Computed properties of MgInAlO4 (R3m)

MgInAlO4 was derived from CaInAlO4 (R3m; itself made from InGaZnO4 by substitution) by replacing Ca by Mg.

The geometry is from PBEsol (VASP, 520 eV cutoff) under symmetry constraints. Single-point runs followed with mBJ (VASP). Values from the machine-learned potential MACE-MPA-0 follow a separate relaxation.

Computing times, on virtual CPUs of a shared server
Method | k-points | One run
PBEsol (VASP) | 9×9×9 | 99 s on 1 CPU
mBJ (VASP) | 9×9×9 | 3.6 min on 1 CPU
MACE-MPA-0 | n/a | under 1 s on 1 CPU
One run is the wall time to compute the 7-atom cell from scratch, at fixed geometry with those k-points, plus any analysis of its bands, orbitals and charges, which differs between methods.

In PBEsol, the valence edge lies off the points of symmetry and was only roughly located, which at times puts the hole mass 10% or more off.

data_MgInAlO4
_symmetry_space_group_name_H-M 'R3m'
_symmetry_Int_Tables_number 160
_cell_length_a 3.285
_cell_length_b 3.285
_cell_length_c 25.172
_cell_angle_alpha 90
_cell_angle_beta 90
_cell_angle_gamma 120
loop_
_atom_site_label
_atom_site_fract_x
_atom_site_fract_y
_atom_site_fract_z
O1 0 0 0.7058
O2 0 0 0.2858
O3 0 0 0.8771
O4 0 0 0.138
Al1 0 0 0.212
Mg1 0 0 0.7848
In1 0 0 0.9965

Mg has 5 O at 1.96 to 2.32 Å; Al has 5 O at 1.86 to 1.90 Å; In has 6 O at 2.18 to 2.20 Å.

Property | Method and value
Band gap (eV) | PBEsol gives 2.57, mBJ gives 4.61
Formation energy (eV/atom) | PBEsol gives −2.501, MACE-MPA-0 gives −2.548
Volume per atom (Å³) | PBEsol gives 11.20, MACE-MPA-0 gives 11.54
Bulk modulus (GPa) | MACE-MPA-0 gives 154
Harmonic-mean electron mass (m_e) | PBEsol gives 0.301
Harmonic-mean hole mass (m_e) | PBEsol gives 2.56

In PBEsol the gap is indirect; the valence edge is mainly O p; the conduction edge is mainly O s and In s.

A sample of this composition has been made, with a cell that fits R-3m (quoted by Murat et al., 2011).

At 0 K, MACE-MPA-0 finds no imaginary vibration in a supercell of 28 atoms.